Relaxed structures: TiTaW2Co12

One point defect at a time was put into TiTaW2Co12: Co vacancy (site 2 of 6); W vacancy (site 1 of 2). The perfect cell has 32 atoms. Its lattice was held, and the atoms relaxed.

A neutral Co vacancy (site 2 of 6) in TiTaW2Co12 (Amm2), 32-atom cell, relaxed in r2SCAN:
{"group": "Imm2", "cell": {"a": 7.129, "b": 10.079, "c": 10.077}, "sites": [["Co", "2a", 0, 0, 0.7482], ["Co", "2b", 0, 0.5, 0.2503], ["Co", "2b", 0, 0.5, 0.7491], ["Co", "4d", 0, 0.2473, 0.4994], ["Co", "4d", 0, 0.2475, 0.0004], ["Co", "8e", 0.24, 0.3744, 0.6232], ["Co", "8e", 0.2447, 0.3764, 0.8763], ["Co", "8e", 0.2464, 0.1244, 0.6252], ["Co", "8e", 0.2488, 0.1243, 0.875], ["Ta", "4d", 0, 0.2405, 0.2499], ["Ti", "2a", 0, 0, 0.01], ["Ti", "2b", 0, 0.5, 0.0034], ["W", "2a", 0, 0, 0.4938], ["W", "2b", 0, 0.5, 0.4956], ["W", "4d", 0, 0.2482, 0.7507]]}

A neutral Co vacancy (site 2 of 6) in TiTaW2Co12 (Amm2), 32-atom cell, relaxed in PBEsol:
{"group": "Imm2", "cell": {"a": 7.105, "b": 10.051, "c": 10.051}, "sites": [["Co", "2a", 0, 0, 0.748], ["Co", "2b", 0, 0.5, 0.2503], ["Co", "2b", 0, 0.5, 0.7491], ["Co", "4d", 0, 0.2477, 0.0001], ["Co", "4d", 0, 0.2477, 0.4997], ["Co", "8e", 0.2405, 0.3748, 0.6234], ["Co", "8e", 0.2446, 0.3767, 0.8762], ["Co", "8e", 0.2467, 0.1244, 0.625], ["Co", "8e", 0.2487, 0.1242, 0.875], ["Ta", "4d", 0, 0.2406, 0.2501], ["Ti", "2a", 0, 0, 0.0097], ["Ti", "2b", 0, 0.5, 0.0033], ["W", "2a", 0, 0, 0.4943], ["W", "2b", 0, 0.5, 0.4958], ["W", "4d", 0, 0.2483, 0.7505]]}

A neutral W vacancy (site 1 of 2) in TiTaW2Co12 (Amm2), 32-atom cell, spin-polarized, relaxed in r2SCAN:
{"group": "Imm2", "cell": {"a": 7.129, "b": 10.079, "c": 10.077}, "sites": [["Co", "2a", 0, 0, 0.2596], ["Co", "2a", 0, 0, 0.7439], ["Co", "2b", 0, 0.5, 0.2493], ["Co", "2b", 0, 0.5, 0.7496], ["Co", "4d", 0, 0.243, 0.5009], ["Co", "4d", 0, 0.2513, 0.9983], ["Co", "8e", 0.2352, 0.1197, 0.62], ["Co", "8e", 0.2421, 0.1204, 0.3799], ["Co", "8e", 0.2459, 0.3753, 0.6247], ["Co", "8e", 0.2476, 0.1242, 0.8754], ["Ta", "4d", 0, 0.2545, 0.2462], ["Ti", "2a", 0, 0, 0.0022], ["Ti", "2b", 0, 0.5, 0.0007], ["W", "2b", 0, 0.5, 0.4982], ["W", "4d", 0, 0.2543, 0.7539]]}

A neutral W vacancy (site 1 of 2) in TiTaW2Co12 (Amm2), 32-atom cell, spin-polarized, relaxed in PBEsol:
{"group": "Imm2", "cell": {"a": 7.105, "b": 10.051, "c": 10.051}, "sites": [["Co", "2a", 0, 0, 0.2569], ["Co", "2a", 0, 0, 0.7454], ["Co", "2b", 0, 0.5, 0.2502], ["Co", "2b", 0, 0.5, 0.749], ["Co", "4d", 0, 0.2475, 0.5013], ["Co", "4d", 0, 0.2502, 0.9983], ["Co", "8e", 0.237, 0.1206, 0.6209], ["Co", "8e", 0.2451, 0.1218, 0.3783], ["Co", "8e", 0.2462, 0.3757, 0.6244], ["Co", "8e", 0.247, 0.1239, 0.876], ["Ta", "4d", 0, 0.2539, 0.2467], ["Ti", "2a", 0, 0, 0.0035], ["Ti", "2b", 0, 0.5, 0.0007], ["W", "2b", 0, 0.5, 0.4981], ["W", "4d", 0, 0.2539, 0.7537]]}
